Relaxed structures: SiGe

The crystal structure of SiGe was changed from P-6m2 to wurtzite, zinc blende or NiAs type. The composition was held, and the atoms and the lattice relaxed within each structure's symmetry.

SiGe (P-6m2), relaxed in PBE (VASP):
{"group": "P-6m2", "cell": {"a": 3.943, "c": 19.562}, "sites": [["Ge", "2g", 0, 0, 0.1089], ["Ge", "2g", 0, 0, 0.4362], ["Ge", "2h", "1/3", "2/3", 0.0635], ["Si", "2g", 0, 0, 0.2335], ["Si", "2h", "1/3", "2/3", 0.2725], ["Si", "2h", "1/3", "2/3", 0.3943]]}

SiGe (P-6m2), relaxed in PBEsol (GPAW):
{"group": "P-6m2", "cell": {"a": 3.911, "c": 19.41}, "sites": [["Ge", "2g", 0, 0, 0.1087], ["Ge", "2g", 0, 0, 0.4364], ["Ge", "2h", "1/3", "2/3", 0.0633], ["Si", "2g", 0, 0, 0.2332], ["Si", "2h", "1/3", "2/3", 0.2723], ["Si", "2h", "1/3", "2/3", 0.3943]]}

SiGe (P-6m2), relaxed in r2SCAN (GPAW):
{"group": "P-6m2", "cell": {"a": 3.913, "c": 19.419}, "sites": [["Ge", "2g", 0, 0, 0.1081], ["Ge", "2g", 0, 0, 0.4365], ["Ge", "2h", "1/3", "2/3", 0.0632], ["Si", "2g", 0, 0, 0.2327], ["Si", "2h", "1/3", "2/3", 0.2722], ["Si", "2h", "1/3", "2/3", 0.3945]]}

SiGe (P-6m2), relaxed in LDA (CP2K):
{"group": "P-6m2", "cell": {"a": 3.86, "c": 19.161}, "sites": [["Ge", "2g", 0, 0, 0.1077], ["Ge", "2g", 0, 0, 0.4366], ["Ge", "2h", "1/3", "2/3", 0.0632], ["Si", "2g", 0, 0, 0.2323], ["Si", "2h", "1/3", "2/3", 0.2721], ["Si", "2h", "1/3", "2/3", 0.3946]]}
